Relaxed structures: Na2TiTeO6

In Na2TiTeO6, one O atom in 18 (site 2 of 2) was replaced by N, F or S. All runs used one cell of 30 atoms, in which the atoms and the lattice relaxed.

N substituting for O (site 2 of 2) in Na2TiTeO6 (R3), 1 in 18, spin-polarized, relaxed in HSE06:
30
Lattice="-2.6517 -1.5115 -5.3346 5.219 3.0034 -5.2868 -0.0084 -9.0151 -0.0112" pbc="T T T"
Na 2.576 -1.491 -9.773
O 1.05 -7.723 -8.586
O 3.174 -6.063 -8.579
O 0.901 -4.258 -8.585
O 0.583 -1.59 -8.574
O 3.554 0.289 -8.58
O 3.592 -3.161 -8.525
Ti 2.572 -4.488 -7.655
Ti 0.023 -0.018 -7.629
Te 2.595 -7.502 -7.408
Te -0.047 -3.024 -7.429
O -1.058 -7.81 -6.429
O 2.013 -6.002 -6.402
O -1.099 -4.261 -6.44
O 4.152 -4.263 -6.395
O 1.533 -3.284 -6.402
O -0.641 -1.492 -6.449
O 4.656 -1.489 -6.396
O 1.584 0.24 -6.408
O 4.205 1.236 -6.407
Na -0.072 -6.026 -5.378
Na 5.182 -6.011 -5.305
Na 2.614 -1.518 -5.321
Na 2.596 -4.518 -4.454
Na -0.065 -0.069 -4.521
N 0.931 -7.256 -3.373
O 0.579 -4.579 -3.292
O 1.072 -1.706 -3.281
Ti -0.009 -3.006 -2.368
Te -0.02 -6.018 -2.102

N substituting for O (site 2 of 2) in Na2TiTeO6 (R3), 1 in 18, spin-polarized, relaxed in PBEsol:
30
Lattice="-2.6623 -1.5163 -5.3086 5.2439 3.0181 -5.2645 -0.0161 -9.0409 -0.0082" pbc="T T T"
Na 2.584 -1.494 -9.733
O 1.047 -7.741 -8.563
O 3.187 -6.072 -8.553
O 0.906 -4.275 -8.565
O 0.582 -1.588 -8.558
O 3.572 0.287 -8.559
O 3.603 -3.168 -8.501
Ti 2.582 -4.496 -7.637
Ti 0.021 -0.012 -7.616
Te 2.6 -7.521 -7.357
Te -0.051 -3.034 -7.388
O -1.054 -7.843 -6.358
O -1.122 -4.278 -6.393
O 1.545 -3.298 -6.352
O -0.651 -1.475 -6.409
O 1.577 0.24 -6.355
O 4.24 1.232 -6.36
O 2.022 -5.998 -6.347
O 4.146 -4.275 -6.338
O 4.681 -1.471 -6.348
Na -0.074 -6.035 -5.346
Na 5.202 -6.021 -5.275
Na 2.626 -1.523 -5.302
Na -0.056 -0.05 -4.495
Na 2.599 -4.534 -4.437
N 0.948 -7.258 -3.363
O 0.581 -4.594 -3.298
O 1.068 -1.714 -3.29
Ti -0.011 -3.017 -2.378
Te -0.019 -6.043 -2.071

N substituting for O (site 2 of 2) in Na2TiTeO6 (R3), 1 in 18, spin-polarized, relaxed in r2SCAN:
30
Lattice="-2.6592 -1.5129 -5.2799 5.2307 3.0105 -5.2322 -0.0103 -9.029 -0.0086" pbc="T T T"
Na 2.577 -1.49 -9.693
O 1.049 -7.723 -8.512
O 3.187 -6.074 -8.503
O 0.894 -4.271 -8.514
O 3.598 -3.154 -8.451
O 0.589 -1.596 -8.508
O 3.553 0.285 -8.507
Ti 2.576 -4.492 -7.594
Ti 0.02 -0.015 -7.576
Te 2.597 -7.512 -7.312
Te -0.05 -3.029 -7.343
O -1.108 -4.271 -6.355
O -0.651 -1.485 -6.369
O -1.057 -7.818 -6.333
O 2.01 -6.003 -6.31
O 4.154 -4.273 -6.304
O 1.538 -3.285 -6.315
O 4.663 -1.482 -6.308
O 1.584 0.236 -6.319
O 4.222 1.242 -6.32
Na -0.08 -6.025 -5.303
Na 2.619 -1.521 -5.253
Na 5.198 -6.015 -5.23
Na -0.062 -0.065 -4.49
Na 2.598 -4.526 -4.426
N 0.929 -7.268 -3.348
O 0.587 -4.593 -3.277
O 1.072 -1.702 -3.268
Ti -0.011 -3.011 -2.364
Te -0.018 -6.03 -2.062

F substituting for O (site 2 of 2) in Na2TiTeO6 (R3), 1 in 18, spin-polarized, relaxed in HSE06 (doubtful: the result may have an error that comes from the set-up or the analysis):
30
Lattice="-2.6307 -1.4948 -5.2767 5.2877 3.0193 -5.2984 0.0296 -9.0793 0.0172" pbc="T T T"
Na 2.68 -1.466 -9.716
O 3.64 0.322 -8.566
O 1.174 -7.764 -8.533
O 3.302 -6.087 -8.504
O 0.94 -4.285 -8.478
O 0.691 -1.613 -8.491
Ti 2.627 -4.524 -7.565
Ti 0.122 -0.004 -7.601
Te 2.688 1.536 -7.383
Te 0.019 -3.019 -7.337
O -0.951 -7.928 -6.457
O 2.062 -6.07 -6.365
O -1.048 -4.261 -6.364
O -0.575 -1.471 -6.39
O 1.669 0.213 -6.428
O 4.28 1.283 -6.388
O 4.107 -4.213 -6.261
O 1.6 -3.291 -6.321
O 4.727 -1.439 -6.323
Na 0.001 -6.038 -5.321
Na 5.286 -6.006 -5.306
Na 2.667 -1.526 -5.247
Na 2.615 -4.571 -4.37
Na -0.012 -0.052 -4.444
F 1.327 -7.427 -3.61
O -1.62 -6.314 -3.277
O 0.527 -4.522 -3.296
O 1.107 -1.679 -3.246
Ti 0.025 -2.986 -2.362
Te -0.091 -5.989 -1.997

F substituting for O (site 2 of 2) in Na2TiTeO6 (R3), 1 in 18, spin-polarized, relaxed in PBEsol (doubtful: the result may have an error that comes from the set-up or the analysis):
30
Lattice="-2.6371 -1.5079 -5.2516 5.2976 3.036 -5.2689 0.0197 -9.1217 0.0116" pbc="T T T"
Na 2.681 -1.481 -9.663
O 1.149 -7.811 -8.508
O 3.293 -6.122 -8.494
O 0.95 -4.301 -8.471
O 0.671 -1.608 -8.476
O 3.644 0.31 -8.536
Ti 2.639 -4.55 -7.557
Ti 0.114 -0.006 -7.558
Te 0.017 -3.037 -7.297
Te 2.689 1.541 -7.334
O -0.957 -7.983 -6.398
O 1.655 0.209 -6.363
O 2.057 -6.083 -6.321
O -1.062 -4.294 -6.316
O 1.627 -3.314 -6.287
O -0.574 -1.47 -6.333
O 4.734 -1.415 -6.273
O 4.303 1.284 -6.338
O 4.104 -4.247 -6.23
Na -0.013 -6.075 -5.297
Na 5.29 -6.035 -5.28
Na 2.669 -1.536 -5.222
Na 2.616 -4.587 -4.359
Na -0.011 -0.045 -4.413
F 1.254 -7.424 -3.554
O -1.594 -6.38 -3.312
O 0.53 -4.552 -3.305
O 1.1 -1.692 -3.249
Ti 0.02 -3.007 -2.359
Te -0.087 -6.012 -1.983

F substituting for O (site 2 of 2) in Na2TiTeO6 (R3), 1 in 18, spin-polarized, relaxed in r2SCAN (doubtful: the result may have an error that comes from the set-up or the analysis):
30
Lattice="-2.6302 -1.5028 -5.2172 5.3023 3.0266 -5.244 0.0227 -9.098 0.012" pbc="T T T"
Na 2.691 -1.471 -9.627
O 1.172 -7.776 -8.461
O 3.644 0.313 -8.489
O 3.315 -6.107 -8.435
O 0.94 -4.3 -8.411
O 0.699 -1.62 -8.42
Ti 2.638 -4.537 -7.51
Ti 0.128 -0.006 -7.532
Te 2.699 1.537 -7.288
Te 0.022 -3.03 -7.249
O -0.946 -7.946 -6.367
O 2.062 -6.079 -6.279
O -1.046 -4.282 -6.275
O -0.576 -1.473 -6.302
O 1.676 0.204 -6.334
O 4.303 1.286 -6.298
O 4.119 -4.231 -6.182
O 1.618 -3.299 -6.239
O 4.735 -1.434 -6.24
Na 0.001 -6.06 -5.243
Na 5.301 -6.016 -5.24
Na 2.677 -1.535 -5.182
Na -0.004 -0.04 -4.409
Na 2.613 -4.583 -4.345
F 1.307 -7.432 -3.592
O -1.616 -6.332 -3.274
O 0.536 -4.542 -3.284
O 1.106 -1.675 -3.231
Ti 0.025 -2.996 -2.353
Te -0.09 -6.003 -1.964

S substituting for O (site 2 of 2) in Na2TiTeO6 (R3), 1 in 18, relaxed in HSE06:
30
Lattice="-2.7851 -1.4525 -5.5018 5.1921 3.0222 -5.346 0.0476 -9.0333 0.0666" pbc="T T T"
Na 2.512 -1.357 -9.862
O 1.062 -7.689 -8.665
O 3.117 -5.976 -8.66
O 0.807 -4.235 -8.664
O 0.518 -1.539 -8.682
O 3.479 -3.064 -8.602
Ti 2.48 -4.42 -7.718
Ti -0.039 0.054 -7.704
Te -0.143 -2.962 -7.558
Te 2.588 -7.438 -7.499
O -1.201 -7.753 -6.715
O -1.247 -4.155 -6.551
O -0.749 -1.432 -6.573
O 1.533 0.275 -6.586
O 1.968 -5.947 -6.491
O 4.07 -4.164 -6.466
O 1.411 -3.225 -6.486
O 4.63 -1.446 -6.45
O 4.112 1.336 -6.504
Na -0.212 -5.951 -5.657
Na 5.109 -5.907 -5.377
Na 2.597 -1.477 -5.366
Na -0.294 -0.57 -4.535
Na 2.545 -4.595 -4.399
S 0.98 -7.403 -3.732
O -1.62 -2.608 -3.367
O 0.519 -4.485 -3.292
O 1.133 -1.731 -3.256
Ti -0.015 -2.954 -2.307
Te -0.075 -5.978 -2.175

S substituting for O (site 2 of 2) in Na2TiTeO6 (R3), 1 in 18, relaxed in PBEsol:
30
Lattice="-2.7974 -1.4667 -5.4646 5.2116 3.0272 -5.3015 0.0435 -9.0639 0.0531" pbc="T T T"
Na 2.502 -1.367 -9.813
O 1.051 -7.728 -8.62
O 3.122 -6 -8.628
O 0.809 -4.263 -8.637
O 3.491 -3.09 -8.576
O 0.517 -1.543 -8.636
Ti 2.486 -4.444 -7.691
Ti -0.043 0.042 -7.632
Te -0.148 -2.985 -7.502
Te 2.592 -7.474 -7.438
O -1.202 -7.805 -6.636
O -1.273 -4.191 -6.497
O -0.766 -1.443 -6.505
O 1.526 0.257 -6.497
O 1.976 -5.959 -6.426
O 4.061 -4.192 -6.404
O 1.424 -3.26 -6.424
O 4.649 -1.446 -6.389
O 4.142 1.318 -6.431
Na -0.223 -5.972 -5.613
Na 5.127 -5.937 -5.333
Na 2.609 -1.504 -5.324
Na -0.29 -0.541 -4.506
Na 2.555 -4.615 -4.389
S 1.009 -7.432 -3.726
O -1.628 -2.626 -3.369
O 0.523 -4.501 -3.305
O 1.13 -1.74 -3.264
Ti -0.018 -2.969 -2.323
Te -0.076 -6.005 -2.161

S substituting for O (site 2 of 2) in Na2TiTeO6 (R3), 1 in 18, relaxed in r2SCAN:
30
Lattice="-2.7897 -1.4657 -5.4404 5.202 3.0192 -5.2789 0.0485 -9.0547 0.0493" pbc="T T T"
Na 2.501 -1.372 -9.789
O 1.061 -7.711 -8.589
O 3.128 -6.005 -8.59
O 0.805 -4.262 -8.599
O 0.53 -1.557 -8.601
O 3.492 -3.077 -8.529
Ti 2.486 -4.444 -7.659
Ti -0.04 0.038 -7.619
Te -0.143 -2.985 -7.471
Te 2.594 -7.47 -7.41
O -1.196 -7.787 -6.611
O -1.254 -4.186 -6.47
O -0.762 -1.455 -6.485
O 1.539 0.247 -6.483
O 1.967 -5.969 -6.406
O 4.071 -4.193 -6.373
O 1.419 -3.253 -6.396
O 4.639 -1.457 -6.357
O 4.13 1.325 -6.405
Na -0.223 -5.96 -5.574
Na 5.131 -5.936 -5.294
Na 2.604 -1.506 -5.289
Na -0.29 -0.555 -4.5
Na 2.556 -4.609 -4.39
S 0.984 -7.437 -3.709
O -1.631 -2.619 -3.356
O 0.532 -4.506 -3.285
O 1.135 -1.734 -3.251
Ti -0.016 -2.967 -2.313
Te -0.071 -5.997 -2.143
